Relaxed structures: Mo3Sn

In Mo3Sn, one Mo atom in 24 was replaced by Y or Lu. All runs used one cell of 32 atoms, in which the atoms and the lattice relaxed.

Mo3Sn (Pm-3n), relaxed in HSE12:
{"group": "Pm-3n", "cell": {"a": 5.058}, "sites": [["Mo", "6c", 0, 0.5, 0.25], ["Sn", "2a", 0, 0, 0]]}

Y substituting for Mo in Mo3Sn (Pm-3n), 1 in 24, relaxed in r2SCAN:
{"group": "I-4m2", "cell": {"a": 10.251, "c": 10.244}, "sites": [["Mo", "2b", 0, 0, 0.5], ["Mo", "2c", 0, 0.5, 0.25], ["Mo", "2d", 0, 0.5, 0.75], ["Mo", "4e", 0, 0, 0.2584], ["Mo", "4f", 0, 0.5, 0.0017], ["Mo", "16j", 0.126, 0.2495, 0.6241], ["Mo", "16j", 0.1263, 0.2533, 0.1266], ["Sn", "8i", 0, 0.2502, 0.3754], ["Sn", "8i", 0, 0.2534, 0.8728], ["Y", "2a", 0, 0, 0]]}

Y substituting for Mo in Mo3Sn (Pm-3n), 1 in 24, relaxed in PBEsol:
{"group": "I-4m2", "cell": {"a": 10.187, "c": 10.177}, "sites": [["Mo", "2b", 0, 0, 0.5], ["Mo", "2c", 0, 0.5, 0.25], ["Mo", "2d", 0, 0.5, 0.75], ["Mo", "4e", 0, 0, 0.2573], ["Mo", "4f", 0, 0.5, 0.0015], ["Mo", "16j", 0.1258, 0.2496, 0.6242], ["Mo", "16j", 0.126, 0.2532, 0.1266], ["Sn", "8i", 0, 0.25, 0.3754], ["Sn", "8i", 0, 0.2532, 0.873], ["Y", "2a", 0, 0, 0]]}

Y substituting for Mo in Mo3Sn (Pm-3n), 1 in 24, relaxed in HSE06:
{"group": "I-4m2", "cell": {"a": 10.198, "c": 10.187}, "sites": [["Mo", "2b", 0, 0, 0.5], ["Mo", "2c", 0, 0.5, 0.25], ["Mo", "2d", 0, 0.5, 0.75], ["Mo", "4e", 0, 0, 0.259], ["Mo", "4f", 0, 0.5, 0.0017], ["Mo", "16j", 0.1263, 0.2495, 0.6241], ["Mo", "16j", 0.1267, 0.2534, 0.1264], ["Sn", "8i", 0, 0.2502, 0.3753], ["Sn", "8i", 0, 0.2533, 0.8728], ["Y", "2a", 0, 0, 0]]}

Lu substituting for Mo in Mo3Sn (Pm-3n), 1 in 24, relaxed in r2SCAN:
{"group": "I-4m2", "cell": {"a": 10.233, "c": 10.234}, "sites": [["Lu", "2a", 0, 0, 0], ["Mo", "2b", 0, 0, 0.5], ["Mo", "2c", 0, 0.5, 0.25], ["Mo", "2d", 0, 0.5, 0.75], ["Mo", "4e", 0, 0, 0.2575], ["Mo", "4f", 0, 0.5, 0.0013], ["Mo", "16j", 0.1258, 0.2496, 0.6245], ["Mo", "16j", 0.1261, 0.2523, 0.1263], ["Sn", "8i", 0, 0.2503, 0.3755], ["Sn", "8i", 0, 0.2519, 0.8736]]}

Lu substituting for Mo in Mo3Sn (Pm-3n), 1 in 24, relaxed in PBEsol:
{"group": "I-4m2", "cell": {"a": 10.17, "c": 10.168}, "sites": [["Lu", "2a", 0, 0, 0], ["Mo", "2b", 0, 0, 0.5], ["Mo", "2c", 0, 0.5, 0.25], ["Mo", "2d", 0, 0.5, 0.75], ["Mo", "4e", 0, 0, 0.2566], ["Mo", "4f", 0, 0.5, 0.0012], ["Mo", "16j", 0.1256, 0.2497, 0.6246], ["Mo", "16j", 0.1258, 0.2523, 0.1263], ["Sn", "8i", 0, 0.2501, 0.3754], ["Sn", "8i", 0, 0.2518, 0.8737]]}

Lu substituting for Mo in Mo3Sn (Pm-3n), 1 in 24, relaxed in HSE06:
{"group": "I-4m2", "cell": {"a": 10.183, "c": 10.182}, "sites": [["Lu", "2a", 0, 0, 0], ["Mo", "2b", 0, 0, 0.5], ["Mo", "2c", 0, 0.5, 0.25], ["Mo", "2d", 0, 0.5, 0.75], ["Mo", "4e", 0, 0, 0.2585], ["Mo", "4f", 0, 0.5, 0.0015], ["Mo", "16j", 0.126, 0.2495, 0.6244], ["Mo", "16j", 0.1264, 0.2526, 0.1262], ["Sn", "8i", 0, 0.2503, 0.3753], ["Sn", "8i", 0, 0.2521, 0.8734]]}

Lu substituting for Mo in Mo3Sn (Pm-3n), 1 in 24, relaxed in HSE12:
{"group": "I-4m2", "cell": {"a": 10.169, "c": 10.165}, "sites": [["Lu", "2a", 0, 0, 0], ["Mo", "2b", 0, 0, 0.5], ["Mo", "2c", 0, 0.5, 0.25], ["Mo", "2d", 0, 0.5, 0.75], ["Mo", "4e", 0, 0, 0.2586], ["Mo", "4f", 0, 0.5, 0.0015], ["Mo", "16j", 0.126, 0.2494, 0.6243], ["Mo", "16j", 0.1265, 0.2526, 0.1261], ["Sn", "8i", 0, 0.2504, 0.3752], ["Sn", "8i", 0, 0.2521, 0.8733]]}
